Crystal record: HfSi5C3Ge3 (P3m1)

HfSi5C3Ge3 was modelled from SnSi5C3Ge3 (P3m1; itself made from SiC by substitution) by replacing Sn by Pb, then replacing Pb by Hf.

The geometry is from PBEsol (Quantum ESPRESSO, 45 Ry cutoff) under symmetry constraints. Values from the machine-learned potential MACE-MPA-0 follow a separate relaxation.

Computing times, on virtual CPUs of a shared server
Method | k-points | One run
PBEsol (Quantum ESPRESSO) | 11×11×1 | 3.6 min on 2 CPUs
r2SCAN (GPAW) | 11×11×1 | not given
MACE-MPA-0 | n/a | under 1 s on 1 CPU
One run is the wall time to compute the 12-atom cell from scratch, at fixed geometry with those k-points, plus any analysis of its bands, orbitals and charges, which differs between methods.

A machine-learned potential finds that this structure, once disturbed, distorts and gains at least 117 meV per atom. The density of states is a broadened average over interpolated bands, and can be 20% or more from the value at the Fermi level itself. The formation energy's elemental references include diamond-cubic C.

Trigonal, P3m1 (No. 156), with a = 3.049 Å, c = 21.652 Å
C 1b (1/3, 2/3, 0.8241), 1c (2/3, 1/3, 0.7080), 1a (0, 0, 0.5915)
Si 1c (2/3, 1/3, 0.7954), 1a (0, 0, 0.6790), 1c (2/3, 1/3, 0.1347), 1b (1/3, 2/3, 0.5624), 1b (1/3, 2/3, 0.9120)
Ge 1b (1/3, 2/3, 0.4512), 1a (0, 0, 0.2250), 1c (2/3, 1/3, 0.0134)
Hf 1a (0, 0, 0.3496)

Property | Method and value
Formation energy (eV/atom) | PBEsol gives 0.052, MACE-MPA-0 gives 0.067
Volume per atom (Å³) | PBEsol gives 14.53, MACE-MPA-0 gives 15.00
Density of states within 0.4 eV of E_F (states/eV per atom) | PBEsol gives 0.29

It has no band gap in PBEsol. The tight-binding model GFN1-xTB has no result, as it relaxes the crystal to another structure.

At 0 K, MACE-MPA-0 finds it unstable, with imaginary vibration at the zone centre (down to 44i cm⁻¹). In PBEsol it is unstable against its elements.